Orthorhombic BaSrPd2Pb6 from first principles

This crystal was derived from SrPdSn3 (I4mm) by replacing Sn by Pb, then replacing 50% of the Sr by Ba in an ordered pattern.

Our DFT code relaxed the cell in r2SCAN, with our DFT code's soft PAW datasets, plane waves to 500 eV, Gaussian smearing of 0.1 eV. A copy was also relaxed with PBEsol (our DFT code) and the machine-learned potential MACE-MPA-0.

Computing times, on virtual CPUs of a shared AMD EPYC server
Method | k-points | One run
r2SCAN (our DFT code) | 6×6×5 | 2.7 min on 1 CPU
r2SCAN (VASP) | 6×6×5 | not given
PBEsol (our DFT code) | 6×6×5 | 2 min on 1 CPU
rMS-RPBEl (VASP) | 6×6×5 | not given
r2SCAN+SOC (our DFT code) | 6×6×5 | 3.5 min on 6 CPUs
HSE06 (our DFT code) | 6×6×5 | 94 s on 8 CPUs
MACE-MPA-0 | n/a | under 1 s on 1 CPU
One run is the wall time to compute the 10-atom cell from scratch, at fixed geometry with those k-points, plus any analysis of its bands, orbitals and charges, which differs between methods.

The density of states is a broadened average over interpolated bands, and can be 20% or more from the value at the Fermi level itself. The k-mesh alone can make changes of about 3% in the density of states, so its trend here is hardly resolved.

The crystal is orthorhombic (Amm2). Its primitive cell in POSCAR format:
BaSrPd2Pb6
1.0
-2.5404 -2.5404 5.7575
2.5404 2.5404 5.7575
-5.0713 5.0713 0
Ba Sr Pd Pb
1 1 2 6
Direct
0.0041 0.0041 0
0.5076 0.5076 0.5
0.3544 0.3544 0
0.8518 0.8518 0.5
0.0859 0.0859 0.5
0.5883 0.5883 0
0.5046 0.0084 0.7483
0.0084 0.5046 0.2517
0.0084 0.5046 0.7483
0.5046 0.0084 0.2517

Property | r2SCAN | PBEsol | MACE-MPA-0
Formation energy (eV/atom) | −0.521 | −0.437 | −0.402
Volume per atom (Å³) | 29.67 | 28.83 | 30.60
Bulk modulus (GPa) | n/a | 54 | n/a
Density of states within 0.4 eV of E_F (states/eV per atom) | 0.37 | 0.38 | n/a
Shear modulus (GPa) | n/a | 12 | n/a
Debye temperature from elasticity (K) | n/a | 124 | n/a

It has no band gap in r2SCAN. It has none in HSE06 either.

At 0 K, PBEsol finds no imaginary vibration at the zone centre, though MACE-MPA-0 finds almost no stiffness against one strain.